Computed properties of ZrPd2RuSi4 (Pm)

ZrPd2RuSi4 was derived from ZrPd2NiSi4 (Pm; itself made from NiSi by substitution) by replacing Ni by Ru.

We optimised the atoms and lattice with plane-wave r2SCAN in VASP, keeping the symmetry. For comparison we relaxed it with PBEsol (VASP) and the machine-learned potential MACE-MPA-0.

Computing times, on virtual CPUs of a shared Intel Xeon server
Method | k-points | One run
r2SCAN (VASP) | 7×11×7 | not given
r2SCAN (GPAW) | 7×11×7 | 13 min on 8 CPUs
PBEsol (VASP) | 7×11×7 | not given
OFR2 (VASP) | 7×11×7 | not given
MACE-MPA-0 | n/a | under 1 s on 1 CPU
One run is the wall time to compute the 8-atom cell from scratch, at fixed geometry with those k-points, plus any analysis of its bands, orbitals and charges, which differs between methods.

The density of states is a broadened average over interpolated bands, and can be 20% or more from the value at the Fermi level itself.

The crystal is monoclinic (Pm). Its primitive cell in POSCAR format:
ZrPd2RuSi4
1.0
0 1.1635 5.69
3.7726 0 0
0 5.838 0.0157
Si Ru Zr Pd
4 1 1 2
Direct
0.8597 0.5 0.5891
0.1035 0 0.3329
0.322 0.5 0.895
0.7123 0 0.123
0.9644 0.5 0.1651
0.4195 0.5 0.3786
0.5678 0 0.7486
0.0508 0 0.7677

Property | Method and value
Formation energy (eV/atom) | r2SCAN gives −0.500, PBEsol gives −0.586, MACE-MPA-0 gives −0.541
Volume per atom (Å³) | r2SCAN gives 15.66, PBEsol gives 15.05, MACE-MPA-0 gives 15.51
Bulk modulus (GPa) | MACE-MPA-0 gives 134
Density of states at E_F (states/eV per atom) | r2SCAN gives 0.40, PBEsol gives 0.45

It has no band gap in r2SCAN.

At 0 K, MACE-MPA-0 finds no imaginary vibration in a supercell of 64 atoms.